Magnetic moments of Li6FeO4 (P1)

The starting structure is that of Na6MnO4 (P63mc), with Mn replaced by Fe, and Na replaced by Li.

VASP relaxed the atoms and the lattice in PBE+U, with PBE PAW potentials (Li_sv, O, Fe_pv), a 520 eV cutoff, Gaussian smearing of 0.05 eV, U = 5.3 eV on Fe d and 4×4×5 k-points along the computed cell's own vectors. r2SCAN was run once at that geometry, with no U, from the same starting spins. The spins are collinear and spin–orbit coupling is left out, so no moment has an orbital part. An atom's moment is the part within a sphere round it, so the atoms' moments needn't add up to the cell's. In a test, such moments on V to Ni lay typically 0.2 to 0.4 μB from measured ordered moments. In a test, a search of spin orders like the one below ended with antiparallel spins for three in four known antiferromagnets, and with parallel ones for seven in eight ferromagnets.

Computing times, on virtual CPUs of a shared Intel Xeon server
Method | k-points | Work | Runs | Total CPU time
PBE+U (VASP) | 4×4×5 | 1 cell of 22 atoms, relaxed | 45 | 28 h
r2SCAN (VASP) | 4×4×5 | 1 cell of 22 atoms, fixed geometry | 1 | 80 min
A total includes any relaxation, mostly from another method's geometry, and further runs for band edges, spin states, other properties or references, whose cells and meshes can differ.

The relaxed crystal lies within 0.1 Å of the higher symmetry Cc. In a test of crystals so near a higher symmetry, about one in twenty had stopped over 1 meV per atom short of its minimum. The PBE+U formation energy is against the pure elements, each relaxed by the same method but with no U on Fe. It includes the fitted corrections of Wang et al. (2021) that the Materials Project uses: −0.687 eV for each O and −2.256 eV for each Fe. In a test on known compounds, such values lay typically 0.05 eV per atom from measured enthalpies, and over 0.18 in one case of ten. It doesn't show whether the crystal is stable against other compounds.

The crystal is triclinic (P1). Its 22-atom cell in POSCAR format:
Li6FeO4
1.0
6.7861 0.0755 0.0977
-3.3277 5.9507 0.0725
0.0744 0.1067 5.2726
Li O Fe
12 8 2
Direct
0.4519 0.0815 0.6369
0.5512 0.6736 0.2018
0.9028 0.3554 0.6408
0.6722 0.5528 0.7017
0.0821 0.4429 0.1426
0.3558 0.9014 0.1398
0.1081 0.8084 0.4829
0.2782 0.1741 0.9639
0.925 0.7865 0.0206
0.8074 0.1082 0.9824
0.784 0.9234 0.5218
0.1763 0.2724 0.4699
0.6481 0.2941 0.858
0.2903 0.6464 0.3585
0.195 0.8541 0.8366
0.3271 0.1272 0.326
0.7984 0.6603 0.3645
0.1302 0.3263 0.8269
0.6589 0.7999 0.865
0.8492 0.1909 0.3403
0.6541 0.3441 0.2385
0.3394 0.6526 0.7392

Spin moments in μB, in the same order of atoms:
PBE+U: 0.00 0.00 0.00 0.00 0.00 0.00 0.00 0.00 0.00 0.00 0.00 0.00 0.05 0.05 0.04 0.05 0.04 0.05 0.04 0.04 3.65 3.65
r2SCAN: 0.00 0.00 0.00 0.00 0.00 0.00 0.00 0.00 0.00 0.00 0.00 0.00 0.08 0.08 0.07 0.09 0.07 0.09 0.07 0.07 3.48 3.48

Property | Method and value
Net spin moment of the 22-atom cell | PBE+U gives 8.00 μB, r2SCAN gives 8.00 μB
Formation energy | PBE+U gives −1.910 eV/atom
Volume | PBE+U gives 9.73 Å³ per atom

In PBE+U the state given has parallel spins, and a gap at the computed k-points. Its spins started with sizes of 5 μB on Fe. The crystal was first relaxed from a start with parallel spins, and one other pattern of signs was then tried at that geometry. The first state was taken further. The other had antiparallel spins that cancel, and lay 4 meV per atom of Fe above it. So small a difference leaves the true order open. While the symmetry was kept, the lowest of these states had partly filled d levels and no gap. So it was relaxed again with no symmetry, which lets the d orbitals fill otherwise. That lowered it by 138 meV per atom, and gave the structure and values here. The orders weren't compared again. Any distortions of under 0.02 Å were then averaged out. The crystal started in the space group P63mc and ended in P1. That change may belong to this one state at 0 K, and need not be seen in a sample.